Relaxed structures: TiS2

In TiS2, every S atom was replaced by Se or Te. Each began in the structure of TiS2, and the atoms and the lattice relaxed within its symmetry.

TiS2 (Fd-3m), relaxed in MS0 (VASP):
{"group": "Fd-3m", "origin": 2, "cell": {"a": 9.895}, "sites": [["S", "32e", 0.0038, 0.0038, 0.2462], ["Ti", "16c", 0, 0, 0]]}

TiSe2 (Fd-3m), relaxed in LDA (GPAW):
{"group": "Fd-3m", "origin": 2, "cell": {"a": 9.919}, "sites": [["Se", "32e", 0.0035, 0.0035, 0.7465], ["Ti", "16c", 0, 0, 0]]}

TiSe2 (Fd-3m), relaxed in MS0 (VASP):
{"group": "Fd-3m", "origin": 2, "cell": {"a": 10.331}, "sites": [["Se", "32e", 0.0015, 0.0015, 0.2485], ["Ti", "16c", 0, 0, 0]]}

TiTe2 (Fd-3m), relaxed in r2SCAN (VASP):
{"group": "Fd-3m", "origin": 2, "cell": {"a": 11.1}, "sites": [["Te", "32e", 0.0007, 0.0007, 0.7493], ["Ti", "16c", 0, 0, 0]]}

TiTe2 (Fd-3m), relaxed in LDA (GPAW):
{"group": "Fd-3m", "origin": 2, "cell": {"a": 10.664}, "sites": [["Te", "32e", 0.005, 0.005, 0.745], ["Ti", "16c", 0, 0, 0]]}

TiTe2 (Fd-3m), relaxed in MS0 (VASP):
{"group": "Fd-3m", "origin": 2, "cell": {"a": 11.071}, "sites": [["Te", "32e", 0.0009, 0.0009, 0.7491], ["Ti", "16c", 0, 0, 0]]}

TiSe2 (Fd-3m), held on the lattice of TiS2, relaxed in r2SCAN (VASP):
{"group": "Fd-3m", "origin": 2, "cell": {"a": 9.809}, "sites": [["Se", "32e", 0.0052, 0.0052, 0.7448], ["Ti", "16c", 0, 0, 0]]}

TiSe2 (Fd-3m), held on the lattice of TiS2, relaxed in PBEsol (VASP):
{"group": "Fd-3m", "origin": 2, "cell": {"a": 9.612}, "sites": [["Se", "32e", 0.0082, 0.0082, 0.7418], ["Ti", "16c", 0, 0, 0]]}

TiSe2 (Fd-3m), held on the lattice of TiS2, relaxed in LDA (GPAW):
{"group": "Fd-3m", "origin": 2, "cell": {"a": 9.492}, "sites": [["Se", "32e", 0.0089, 0.0089, 0.7411], ["Ti", "16c", 0, 0, 0]]}

TiSe2 (Fd-3m), held on the lattice of TiS2, relaxed in MS0 (VASP):
{"group": "Fd-3m", "origin": 2, "cell": {"a": 9.896}, "sites": [["Se", "32e", 0.0042, 0.0042, 0.7458], ["Ti", "16c", 0, 0, 0]]}
